Relaxed structures: YTiO3

In YTiO3, one O atom in 24 (5-fold site) was replaced by P or Cl. All runs used one cell of 40 atoms, in which the atoms and the lattice relaxed.

P substituting for O (5-fold site) in YTiO3 (Pnma), 1 in 24, spin-polarized, relaxed in r2SCAN:
40
Lattice="-5.8508 0.013 5.4628 5.6852 0.0028 5.2873 -0.0897 7.6701 5.3864" pbc="T T T"
O -1.161 0.458 1.664
Y 0.372 1.879 2.6
Ti 2.794 0.03 2.662
O -0.355 1.884 4.783
Ti -0.062 0.038 5.353
Ti -0.12 7.659 5.41
Y -2.539 1.887 5.526
Y 3.185 1.954 5.469
Ti -0.139 3.874 5.468
O 0.152 5.776 6.107
O -4.08 0.425 6.442
O 1.684 0.413 6.375
O -3.989 3.392 6.385
O 1.551 3.297 6.496
O 4.444 3.374 6.892
O -1.236 0.402 7.039
O -1.195 3.267 7.08
O -2.603 5.732 7.368
O 2.906 5.727 7.429
Y 0.323 1.872 8.026
Ti -2.853 3.823 8.034
Ti 2.754 3.805 8.051
Y -0.504 5.784 8.249
O -3.17 1.903 8.715
O 2.533 1.91 8.672
P -4.796 4.314 9.064
O 0.985 4.272 9.113
O 0.965 7.307 9.071
O -1.841 4.318 9.7
O -1.919 7.249 9.727
O 3.807 7.223 9.685
O 3.804 4.219 9.768
O -0.433 1.938 10.152
Y 2.298 5.718 10.592
Y -3.44 5.899 10.719
Ti -0.159 3.835 10.781
O 0.053 5.778 11.333
Y -0.791 6.04 13.441
Ti 2.683 7.658 13.365
O 0.839 7.37 14.464

P substituting for O (5-fold site) in YTiO3 (Pnma), 1 in 24, spin-polarized, relaxed in PBEsol:
40
Lattice="-5.7811 0.0169 5.4191 5.6281 0.0045 5.2564 -0.0848 7.6417 5.3531" pbc="T T T"
O -1.186 0.478 1.635
Ti 2.772 0.022 2.637
Y 0.37 1.869 2.603
O -0.344 1.902 4.761
Ti -0.059 0.044 5.313
Y 3.128 1.961 5.426
Ti -0.144 3.854 5.448
Y -2.518 1.91 5.469
O 0.159 5.756 6.074
O 1.63 0.416 6.325
O -4 3.368 6.347
O -4.064 0.431 6.391
O 1.552 3.295 6.472
O 4.382 3.388 6.87
O -1.232 0.421 6.975
O -1.177 3.273 7.045
O -2.571 5.726 7.332
O 2.888 5.711 7.409
Y 0.33 1.887 7.984
Ti -2.813 3.805 7.986
Ti 2.758 3.79 8.003
Y -0.481 5.754 8.199
O -3.114 1.896 8.623
O 2.53 1.89 8.58
O 1.001 4.239 9.038
P -4.746 4.299 9.003
O 0.982 7.298 9.012
O -1.784 4.305 9.646
O 3.821 7.188 9.607
O 3.717 4.158 9.738
O -1.848 7.218 9.66
O -0.425 1.928 10.112
Y 2.286 5.705 10.528
Ti 5.505 7.633 10.623
Ti -0.15 3.817 10.723
Y -3.399 5.867 10.655
O 0.078 5.753 11.207
Y -0.732 6.035 13.302
Ti 2.662 7.622 13.284
O 0.889 7.339 14.364

Cl substituting for O (5-fold site) in YTiO3 (Pnma), 1 in 24, spin-polarized, relaxed in r2SCAN:
40
Lattice="-5.8418 0.0277 5.3873 5.778 0.0087 5.3205 -0.0447 7.6397 5.3799" pbc="T T T"
O -1.135 0.388 1.674
Y 0.38 1.821 2.489
Ti 2.819 0.07 2.686
O -0.293 1.93 4.686
Ti -0.003 0.07 5.318
Y -2.509 1.902 5.423
Ti -0.056 7.603 5.379
Y 3.308 1.914 5.516
Ti -0.094 3.804 5.511
O 0.25 5.735 6.047
O -4.048 0.444 6.365
O 1.751 0.422 6.354
O -4.02 3.348 6.377
O 1.755 3.378 6.386
O -1.168 0.487 7.029
O 4.607 3.343 6.973
O -1.074 3.373 7.127
O -2.628 5.686 7.386
O 3.034 5.765 7.432
Y 0.46 1.903 7.98
Ti -2.748 3.721 7.973
Ti 2.877 3.82 8.056
Ti -2.967 7.596 8.051
Y -0.463 5.754 8.206
O 2.627 1.888 8.636
O -3.256 1.964 8.758
Cl -4.809 4.37 8.902
O 1.028 7.259 9.034
O 1.069 4.262 9.073
O -1.837 4.298 9.725
O -1.859 7.235 9.742
O 3.907 7.226 9.714
O 3.891 4.199 9.77
O -0.335 1.928 10.092
Y 2.387 5.709 10.601
Ti -0.064 3.832 10.74
Y -3.338 5.835 10.711
O 0.159 5.779 11.341
Y -0.705 6.115 13.395
O 0.995 7.31 14.39

Cl substituting for O (5-fold site) in YTiO3 (Pnma), 1 in 24, spin-polarized, relaxed in PBEsol:
40
Lattice="-5.7691 0.0235 5.3529 5.7005 0.0057 5.2805 -0.0462 7.6147 5.3376" pbc="T T T"
O -1.146 0.388 1.65
Y 0.379 1.814 2.484
Ti 2.795 0.078 2.658
O -0.289 1.937 4.643
Ti -0.002 0.071 5.283
Ti -0.06 7.578 5.332
Y -2.475 1.899 5.377
Y 3.254 1.899 5.478
Ti -0.097 3.779 5.485
O 0.239 5.702 6.008
O -4.034 0.434 6.324
O 1.685 0.411 6.321
O 1.702 3.358 6.338
O -4.014 3.329 6.359
O 4.522 3.349 6.922
O -1.19 0.501 6.964
O -1.102 3.343 7.047
O -2.605 5.663 7.341
O 2.995 5.736 7.398
Y 0.457 1.909 7.942
Ti -2.724 3.701 7.927
Ti 2.859 3.803 7.999
Ti -2.932 7.563 7.994
Y -0.461 5.734 8.15
O 2.612 1.884 8.547
O -3.233 1.949 8.721
Cl -4.766 4.364 8.85
O 1.07 4.213 8.986
O 1.038 7.238 8.969
O 3.889 7.201 9.631
O 3.837 4.148 9.738
O -1.806 4.283 9.653
O -1.804 7.204 9.668
O -0.344 1.915 10.029
Y 2.368 5.695 10.514
Ti -0.061 3.804 10.671
Y -3.31 5.82 10.65
O 0.172 5.74 11.201
Y -0.665 6.127 13.232
O 1.018 7.283 14.305
